Computed properties of Ca2CdI2Br4 (C2/m)

This crystal was modelled from Ca2CdI6 (C2/m) by replacing 66.7% of the I by Br in an ordered pattern.

Our DFT code relaxed the cell in r2SCAN+D3(BJ), with our DFT code's soft PAW datasets, plane waves to 500 eV, Gaussian smearing of 0.02 eV. A copy was also relaxed with the hybrid HSE06+D3(BJ) (our DFT code) and rVV10 (our DFT code).

Computing times, on virtual CPUs of a shared AMD EPYC server
Method | k-points | One run
r2SCAN+D3(BJ) (our DFT code) | 6×6×3 | 88 s on 1 CPU
r2SCAN+D3(BJ) (VASP) | 6×6×3 | not given
rVV10 (our DFT code) | 6×6×3 | 50 s on 1 CPU
GLLB-SC (GPAW) | 6×6×3 | not given
HLE17 (VASP) | 6×6×3 | not given
DD-RSH-CAM (VASP) | 4×4×2 | not given
HSE06+D3(BJ) (our DFT code) | 4×4×2 | 45 s on 2 CPUs
One run is the wall time to compute the 9-atom cell from scratch, at fixed geometry with those k-points, plus any analysis of its bands, orbitals and charges, which differs between methods. One run of DD-RSH-CAM (VASP) leaves out the run for its permittivity. Semilocal runs correct the energies, forces and stresses of HSE06+D3(BJ) (our DFT code) for a coarse k-mesh, and a single run's time leaves them out.

Spin-orbit coupling is left out of the properties listed below, though the crystal holds I. The formation energy's elemental references include the Br2 molecule and the I2 molecule. HSE06+D3(BJ) (our DFT code): In tests on layered crystals, this functional made a layer's own lattice about 1% too small, and put the layers about 3% too close. The HSE06+D3(BJ) k-mesh is coarse, which can put its gap about 0.05 eV off.

data_Ca2CdI2Br4
_symmetry_space_group_name_H-M 'C2/m'
_symmetry_Int_Tables_number 12
_cell_length_a 15.092
_cell_length_b 4.264
_cell_length_c 9.819
_cell_angle_alpha 90
_cell_angle_beta 103.56
_cell_angle_gamma 90
loop_
_atom_site_label
_atom_site_fract_x
_atom_site_fract_y
_atom_site_fract_z
Ca1 0.6705 0 0.327
Cd1 0 0 0
I1 0.0162 0 0.3012
Br1 0.3017 0 0.368
Br2 0.6315 0 0.0276

Band gap (eV): r2SCAN+D3(BJ) gives 3.18, HSE06+D3(BJ) gives 3.66, rVV10 gives 2.25
Formation energy (eV/atom): r2SCAN+D3(BJ) gives −1.951, HSE06+D3(BJ) gives −1.933, rVV10 gives −1.824
Volume per atom (Å³): r2SCAN+D3(BJ) gives 34.13, HSE06+D3(BJ) gives 32.46, rVV10 gives 34.02
Bulk modulus (GPa): HSE06+D3(BJ) gives 18, rVV10 gives 17

In r2SCAN+D3(BJ) the gap is indirect; the valence edge is mainly I p and Br p. The hybrid DD-RSH-CAM in the program VASP disagrees on the band gap, giving 5.00 eV.

At 0 K, r2SCAN+D3(BJ) finds no imaginary vibration at the zone centre. Its r2SCAN+D3(BJ) energy of mixing from Ca2CdI6 and Ca2CdBr6 in the C2/m structure is +7 meV/atom.